Relaxed structures: H2CdO2

In H2CdO2, one Cd atom in 9 was replaced by Ga, Tl or Bi. All runs used one cell of 45 atoms, in which the atoms and the lattice relaxed.

H2CdO2 (P-3m1), relaxed in PBE+D3(BJ) (VASP):
{"group": "P-3m1", "cell": {"a": 3.553, "c": 4.583}, "sites": [["Cd", "1a", 0, 0, 0], ["H", "2d", "1/3", "2/3", 0.4545], ["O", "2d", "1/3", "2/3", 0.2417]]}

Ga substituting for Cd in H2CdO2 (P-3m1), 1 in 9, relaxed in PBE+D3(BJ) (VASP):
{"group": "R-3m", "cell": {"a": 10.585, "c": 13.898}, "sites": [["Cd", "6c", 0, 0, 0.3319], ["Cd", "18f", 0, 0.3311, 0], ["Ga", "3a", 0, 0, 0], ["H", "18h", 0.0915, 0.183, 0.8548], ["H", "18h", 0.1001, 0.5501, 0.8478], ["H", "18h", 0.111, 0.2219, 0.5174], ["O", "18h", 0.0954, 0.1908, 0.9251], ["O", "18h", 0.1091, 0.5546, 0.9179], ["O", "18h", 0.1097, 0.5549, 0.2544]]}

Tl substituting for Cd in H2CdO2 (P-3m1), 1 in 9, relaxed in PBE+D3(BJ) (VASP):
{"group": "R-3m", "cell": {"a": 10.751, "c": 13.768}, "sites": [["Cd", "6c", 0, 0, 0.3322], ["Cd", "18f", 0, 0.3363, 0], ["H", "18h", 0.1059, 0.5529, 0.5138], ["H", "18h", 0.1072, 0.5536, 0.8486], ["H", "18h", 0.1096, 0.2191, 0.5161], ["O", "18h", 0.1005, 0.5502, 0.5849], ["O", "18h", 0.1107, 0.2214, 0.5869], ["O", "18h", 0.1108, 0.2216, 0.2527], ["Tl", "3a", 0, 0, 0]]}

Bi substituting for Cd in H2CdO2 (P-3m1), 1 in 9, relaxed in PBE+D3(BJ) (VASP):
{"group": "R-3m", "cell": {"a": 10.822, "c": 13.791}, "sites": [["Bi", "3a", 0, 0, 0], ["Cd", "6c", 0, 0, 0.3304], ["Cd", "18f", 0, 0.3397, 0], ["H", "18h", 0.0989, 0.5494, 0.8468], ["H", "18h", 0.1086, 0.2171, 0.5183], ["H", "18h", 0.1106, 0.2213, 0.8486], ["O", "18h", 0.1072, 0.5536, 0.5863], ["O", "18h", 0.1108, 0.5554, 0.2558], ["O", "18h", 0.1109, 0.2218, 0.2505]]}
